Monoclinic NaTl2TaO4 from first principles

NaTl2TaO4 was derived from KTl2TaO4 (Cm) by replacing K by Na.

Method
We optimised the atoms and lattice with plane-wave HSE06 in our DFT code, keeping the symmetry. We then ran TPSS (VASP) on the result. For comparison we relaxed it with r2SCAN (our DFT code) and the machine-learned potential SevenNet-l3i5.

Computing times, on virtual CPUs of a shared AMD EPYC server
Method | k-points | One run
HSE06 (our DFT code) | 5×5×5 | 93 s on 2 CPUs
r2SCAN (our DFT code) | 5×5×5 | 66 s on 1 CPU
TPSS (VASP) | 5×5×5 | not given
TPSSh (VASP) | 3×3×3 | not given
SevenNet-l3i5 | n/a | under 1 s on 1 CPU
One run is the wall time to compute the 8-atom cell from scratch, at fixed geometry with those k-points, plus any analysis of its bands, orbitals and charges, which differs between methods.

Spin-orbit coupling is left out of the properties listed below, though the crystal holds Tl.

Structure
The crystal is monoclinic (Cm). Its primitive cell in extended XYZ format, in Å:
8
Lattice="-6.044 -0.0167 -0.0287 -2.7747 5.3695 -0.0287 2.5962 -1.5758 -4.8181" pbc="T T T"
O -1.967 1.194 -0.248
O 0.834 -0.506 -2.054
O -1.912 -0.552 -3.359
O -0.393 1.951 -3.359
Na -6.191 3.758 -4.811
Ta -0.18 0.109 -3.476
Tl -5.903 3.583 -1.458
Tl -2.932 1.78 -2.488

Na has 4 O at 2.32 to 2.36 Å; Ta has 4 O at 1.85 to 1.86 Å; Tl has 3 O at 2.51 to 2.69 Å.

Properties
Band gap (eV): HSE06 gives 3.80, r2SCAN gives 3.22, TPSS gives 3.02
Formation energy (eV/atom): HSE06 gives −1.861, r2SCAN gives −2.002, SevenNet-l3i5 gives −1.858
Volume per atom (Å³): HSE06 gives 19.64, r2SCAN gives 18.99, SevenNet-l3i5 gives 20.32
Bulk modulus (GPa): SevenNet-l3i5 gives 26
Harmonic-mean hole mass (m_e): r2SCAN gives 1.30
Shear modulus (GPa): SevenNet-l3i5 gives 11
Debye temperature from elasticity (K): SevenNet-l3i5 gives 154
Highest TO phonon at Γ (cm⁻¹): HSE06 gives 848, r2SCAN gives 838, SevenNet-l3i5 gives 795

In HSE06 the gap is indirect.

Stability
At 0 K, HSE06 finds no imaginary vibration at the zone centre.